Relaxed structures: BaAlSiF

In BaAlSiF, every Al atom was replaced by Sc, Ga or In. Each began in the structure of BaAlSiF, and the atoms and the lattice relaxed within its symmetry.

BaAlSiF (P4/nmm), relaxed in r2SCAN+D3(BJ)-ATM+SOC (our DFT code):
{"group": "P4/nmm", "origin": 2, "cell": {"a": 4.185, "c": 9.836}, "sites": [["Al", "2a", 0.25, 0.75, 0], ["Ba", "2c", 0.25, 0.25, 0.6601], ["F", "2b", 0.25, 0.75, 0.5], ["Si", "2c", 0.25, 0.25, 0.1502]]}

BaAlSiF (P4/nmm), relaxed in HSE06 (our DFT code):
{"group": "P4/nmm", "origin": 2, "cell": {"a": 4.195, "c": 9.907}, "sites": [["Al", "2a", 0.25, 0.75, 0], ["Ba", "2c", 0.25, 0.25, 0.6594], ["F", "2b", 0.25, 0.75, 0.5], ["Si", "2c", 0.25, 0.25, 0.1499]]}

BaScSiF (P4/nmm), relaxed in r2SCAN+D3(BJ)-ATM+SOC (our DFT code):
{"group": "P4/nmm", "origin": 2, "cell": {"a": 4.632, "c": 9.262}, "sites": [["Ba", "2c", 0.25, 0.25, 0.6443], ["F", "2b", 0.25, 0.75, 0.5], ["Sc", "2a", 0.25, 0.75, 0], ["Si", "2c", 0.25, 0.25, 0.1507]]}

BaScSiF (P4/nmm), relaxed in MN15 (VASP):
{"group": "P4/nmm", "origin": 2, "cell": {"a": 4.621, "c": 9.156}, "sites": [["Ba", "2c", 0.25, 0.25, 0.6461], ["F", "2b", 0.25, 0.75, 0.5], ["Sc", "2a", 0.25, 0.75, 0], ["Si", "2c", 0.25, 0.25, 0.1495]]}

BaGaSiF (P4/nmm), relaxed in PBEsol (our DFT code):
{"group": "P4/nmm", "origin": 2, "cell": {"a": 4.181, "c": 9.603}, "sites": [["Ba", "2c", 0.25, 0.25, 0.6613], ["F", "2b", 0.25, 0.75, 0.5], ["Ga", "2a", 0.25, 0.75, 0], ["Si", "2c", 0.25, 0.25, 0.156]]}

BaGaSiF (P4/nmm), relaxed in r2SCAN+D3(BJ)-ATM+SOC (our DFT code):
{"group": "P4/nmm", "origin": 2, "cell": {"a": 4.193, "c": 9.75}, "sites": [["Ba", "2c", 0.25, 0.25, 0.6609], ["F", "2b", 0.25, 0.75, 0.5], ["Ga", "2a", 0.25, 0.75, 0], ["Si", "2c", 0.25, 0.25, 0.1524]]}

BaGaSiF (P4/nmm), relaxed in HSE06 (our DFT code):
{"group": "P4/nmm", "origin": 2, "cell": {"a": 4.214, "c": 9.836}, "sites": [["Ba", "2c", 0.25, 0.25, 0.6596], ["F", "2b", 0.25, 0.75, 0.5], ["Ga", "2a", 0.25, 0.75, 0], ["Si", "2c", 0.25, 0.25, 0.1525]]}

BaInSiF (P4/nmm), relaxed in r2SCAN+D3(BJ)-ATM+SOC (our DFT code):
{"group": "P4/nmm", "origin": 2, "cell": {"a": 4.421, "c": 9.648}, "sites": [["Ba", "2c", 0.25, 0.25, 0.6508], ["F", "2b", 0.25, 0.75, 0.5], ["In", "2a", 0.25, 0.75, 0], ["Si", "2c", 0.25, 0.25, 0.1736]]}

BaInSiF (P4/nmm), relaxed in HSE06 (our DFT code):
{"group": "P4/nmm", "origin": 2, "cell": {"a": 4.429, "c": 9.774}, "sites": [["Ba", "2c", 0.25, 0.25, 0.6504], ["F", "2b", 0.25, 0.75, 0.5], ["In", "2a", 0.25, 0.75, 0], ["Si", "2c", 0.25, 0.25, 0.172]]}

BaGaSiF (P4/nmm), held on the lattice of BaAlSiF, relaxed in r2SCAN+D3(BJ)-ATM+SOC (our DFT code):
{"group": "P4/nmm", "origin": 2, "cell": {"a": 4.193, "c": 9.797}, "sites": [["Ba", "2c", 0.25, 0.25, 0.6607], ["F", "2b", 0.25, 0.75, 0.5], ["Ga", "2a", 0.25, 0.75, 0], ["Si", "2c", 0.25, 0.25, 0.1519]]}

BaGaSiF (P4/nmm), held on the lattice of BaAlSiF, relaxed in HSE06 (our DFT code):
{"group": "P4/nmm", "origin": 2, "cell": {"a": 4.203, "c": 9.872}, "sites": [["Ba", "2c", 0.25, 0.25, 0.6597], ["F", "2b", 0.25, 0.75, 0.5], ["Ga", "2a", 0.25, 0.75, 0], ["Si", "2c", 0.25, 0.25, 0.1522]]}
